Relaxed structures: CuCNS

In CuCNS, every S atom was replaced by Se or Te. Each began in the structure of CuCNS, and the atoms and the lattice relaxed within its symmetry.

CuCNSe (R3m), relaxed in LDA (GPAW):
{"group": "R3m", "cell": {"a": 3.917, "c": 16.606}, "sites": [["C", "3a", 0, 0, 0.1836], ["Cu", "3a", 0, 0, 0.0023], ["N", "3a", 0, 0, 0.1135], ["Se", "3a", 0, 0, 0.293]]}

CuCNSe (R3m), relaxed in WC (SIESTA):
{"group": "R3m", "cell": {"a": 4.035, "c": 16.944}, "sites": [["C", "3a", 0, 0, 0.8166], ["Cu", "3a", 0, 0, 0.9968], ["N", "3a", 0, 0, 0.8872], ["Se", "3a", 0, 0, 0.7071]]}

CuCNTe (R3m), relaxed in LDA (GPAW):
{"group": "R3m", "cell": {"a": 4.192, "c": 17.155}, "sites": [["C", "3a", 0, 0, 0.8204], ["Cu", "3a", 0, 0, 0.9965], ["N", "3a", 0, 0, 0.8883], ["Te", "3a", 0, 0, 0.7025]]}

CuCNTe (R3m), relaxed in WC (SIESTA):
{"group": "R3m", "cell": {"a": 4.323, "c": 17.5}, "sites": [["C", "3a", 0, 0, 0.1794], ["Cu", "3a", 0, 0, 0.0044], ["N", "3a", 0, 0, 0.111], ["Te", "3a", 0, 0, 0.2976]]}

CuCNSe (R3m), held on the lattice of CuCNS, relaxed in LDA (GPAW):
{"group": "R3m", "cell": {"a": 3.694, "c": 16.197}, "sites": [["C", "3a", 0, 0, 0.184], ["Cu", "3a", 0, 0, 0.002], ["N", "3a", 0, 0, 0.1126], ["Se", "3a", 0, 0, 0.2937]]}

CuCNSe (R3m), held on the lattice of CuCNS, relaxed in WC (SIESTA):
{"group": "R3m", "cell": {"a": 3.782, "c": 16.466}, "sites": [["C", "3a", 0, 0, 0.816], ["Cu", "3a", 0, 0, 0.9974], ["N", "3a", 0, 0, 0.8882], ["Se", "3a", 0, 0, 0.7061]]}
